Relaxed structures: HfZr3O8

Biaxial strain was applied to HfZr3O8 in the (001) plane. Positive strain is tensile. Indices refer to the conventional cell of the ordered crystal (Pm). The atoms and the rest of the lattice relaxed, so that the only stress is the imposed one.

HfZr3O8 (Pm), -2.4% biaxial strain in the (001) plane, relaxed in PBEsol (GPAW):
{"group": "Pm", "cell": {"a": 5.249, "b": 3.329, "c": 7.8, "beta": 90.2}, "sites": [["Hf", "1a", 0.65, 0, 0.6655], ["O", "1a", 0.117, 0, 0.3588], ["O", "1a", 0.3829, 0, 0.8591], ["O", "1a", 0.6097, 0, 0.3906], ["O", "1a", 0.8899, 0, 0.8897], ["O", "1b", 0.1075, 0.5, 0.1101], ["O", "1b", 0.3932, 0.5, 0.6104], ["O", "1b", 0.6151, 0.5, 0.1411], ["O", "1b", 0.885, 0.5, 0.6403], ["Zr", "1a", 0.8494, 0, 0.1655], ["Zr", "1b", 0.1502, 0.5, 0.8345], ["Zr", "1b", 0.3501, 0.5, 0.3344]]}

HfZr3O8 (Pm), -1.2% biaxial strain in the (001) plane, relaxed in PBEsol (GPAW):
{"group": "Pm", "cell": {"a": 5.313, "b": 3.37, "c": 7.718, "beta": 90.2}, "sites": [["Hf", "1a", 0.6467, 0, 0.6673], ["O", "1a", 0.124, 0, 0.3581], ["O", "1a", 0.3758, 0, 0.8582], ["O", "1a", 0.6099, 0, 0.3906], ["O", "1a", 0.8895, 0, 0.8898], ["O", "1b", 0.1077, 0.5, 0.1101], ["O", "1b", 0.3932, 0.5, 0.6104], ["O", "1b", 0.6221, 0.5, 0.1419], ["O", "1b", 0.8779, 0.5, 0.6412], ["Zr", "1a", 0.8527, 0, 0.1675], ["Zr", "1b", 0.147, 0.5, 0.8325], ["Zr", "1b", 0.3535, 0.5, 0.3324]]}

HfZr3O8 (Pm), +1.2% biaxial strain in the (001) plane, relaxed in PBEsol (GPAW):
{"group": "Pm", "cell": {"a": 5.442, "b": 3.452, "c": 7.55, "beta": 90.21}, "sites": [["Hf", "1a", 0.6398, 0, 0.6714], ["O", "1a", 0.1378, 0, 0.3561], ["O", "1a", 0.3617, 0, 0.8561], ["O", "1a", 0.6103, 0, 0.3906], ["O", "1a", 0.8886, 0, 0.8903], ["O", "1b", 0.1085, 0.5, 0.1098], ["O", "1b", 0.393, 0.5, 0.6102], ["O", "1b", 0.6361, 0.5, 0.1439], ["O", "1b", 0.8637, 0.5, 0.6434], ["Zr", "1a", 0.8598, 0, 0.1717], ["Zr", "1b", 0.1401, 0.5, 0.8284], ["Zr", "1b", 0.3606, 0.5, 0.3281]]}

HfZr3O8 (Pm), +2.4% biaxial strain in the (001) plane, relaxed in PBEsol (GPAW):
{"group": "Pm", "cell": {"a": 5.507, "b": 3.493, "c": 7.464, "beta": 90.21}, "sites": [["Hf", "1a", 0.6362, 0, 0.6735], ["O", "1a", 0.1445, 0, 0.3549], ["O", "1a", 0.3549, 0, 0.8547], ["O", "1a", 0.6105, 0, 0.3907], ["O", "1a", 0.8882, 0, 0.8905], ["O", "1b", 0.1089, 0.5, 0.1097], ["O", "1b", 0.3929, 0.5, 0.6101], ["O", "1b", 0.6429, 0.5, 0.1451], ["O", "1b", 0.8568, 0.5, 0.6447], ["Zr", "1a", 0.8634, 0, 0.1739], ["Zr", "1b", 0.1366, 0.5, 0.8263], ["Zr", "1b", 0.3642, 0.5, 0.326]]}

HfZr3O8 (Pm), +2.4% biaxial strain in the (001) plane, other dimensions held, relaxed in PBEsol (GPAW):
{"group": "Pm", "cell": {"a": 5.507, "b": 3.493, "c": 7.635, "beta": 90.21}, "sites": [["Hf", "1a", 0.6353, 0, 0.6717], ["O", "1a", 0.1455, 0, 0.3503], ["O", "1a", 0.3537, 0, 0.8502], ["O", "1a", 0.6139, 0, 0.3925], ["O", "1a", 0.8845, 0, 0.892], ["O", "1b", 0.1118, 0.5, 0.108], ["O", "1b", 0.3902, 0.5, 0.6085], ["O", "1b", 0.6436, 0.5, 0.1496], ["O", "1b", 0.8564, 0.5, 0.6491], ["Zr", "1a", 0.8644, 0, 0.172], ["Zr", "1b", 0.1354, 0.5, 0.8281], ["Zr", "1b", 0.3654, 0.5, 0.3279]]}
